Crystal record: NaAlS2 (P-4m2)

This crystal was derived from LiAlS2 (P-4m2) by replacing Li by Na.

Structure relaxed by HSE06 in the program VASP. Also run on that structure: RPA@r2SCAN (VASP). Relaxed separately: r2SCAN (VASP).

Computing times, on virtual CPUs of a shared Intel Xeon server
Method | k-points | One run
HSE06 (VASP) | 6×6×4 | not given
r2SCAN (VASP) | 8×8×5 | not given
r2SCAN+D3(BJ) (GPAW) | 8×8×5 | 76 s on 2 CPUs
r2SCANh (VASP) | 4×4×3 | not given
RPA@r2SCAN (VASP) | n/a | not given
HSE06+BSE (VASP) | 8×8×5 | not given
One run is the wall time to compute the 4-atom cell from scratch, at fixed geometry with those k-points, plus any analysis of its bands, orbitals and charges, which differs between methods. Semilocal runs correct the energies, forces and stresses of HSE06 (VASP) and r2SCANh (VASP) for a coarse k-mesh, and a single run's time leaves them out. The time of a method with +BSE in its name includes its semilocal bands and screening, but not the run whose gap it borrows. The RPA's time for a cell covers about twenty starts of its program, on the primitive cell and several k-meshes, which count as one run.

The formation energy's elemental references include the S8 molecule. The RPA's numerical error is about 5 meV per atom in a crystal with a clear gap and 15 in one without, or at times three times that, so it doesn't resolve smaller differences.

The crystal is tetragonal (P-4m2). Its primitive cell in JSON:
{"lattice_angstrom": [[3.7239, 0.0, 0.0], [0.0, 3.7239, 0.0], [0.0, 0.0, 6.5727]], "species": ["Na", "Al", "S", "S"], "fractional": [[0.0, 0.0, 0.0], [0.5, 0.5, 0.5], [0.0, 0.5, 0.3008], [0.5, 0.0, 0.6992]]}

Na has 4 S at 2.72 Å; Al has 4 S at 2.28 Å.

Property | Method and value
Band gap (eV) | HSE06 gives 3.55, r2SCAN gives 3.04
Formation energy (eV/atom) | HSE06 gives −1.271, r2SCAN gives −1.364, RPA@r2SCAN gives −1.504
Volume per atom (Å³) | HSE06 gives 22.79, r2SCAN gives 22.67
Harmonic-mean electron mass (m_e) | r2SCAN gives 0.306

In HSE06 the gap is indirect; the valence edge is mainly S p; the conduction edge is mainly S s and Al s. GAM in the program VASP disagrees on the formation energy, giving −0.796 eV/atom. Excitons were added by the Bethe-Salpeter equation (HSE06+BSE, in VASP), on r2SCAN bands moved rigidly to the gap of HSE06. The equation's k-mesh and limited bands can put its refractive index 5% off, or 10% near the absorption edge. HSE06's gap is often 1 to 3 eV too narrow in a wide-gap crystal, and about 1 eV in a thin film, which puts the excitons too low by as much, and an index up to 15% too high. In HSE06+BSE, the mean refractive index at 589 nm is 2.21.

At 0 K, PBEsol in the program GPAW finds almost no stiffness against one strain, though GAM in the program VASP finds no imaginary vibration at the zone centre.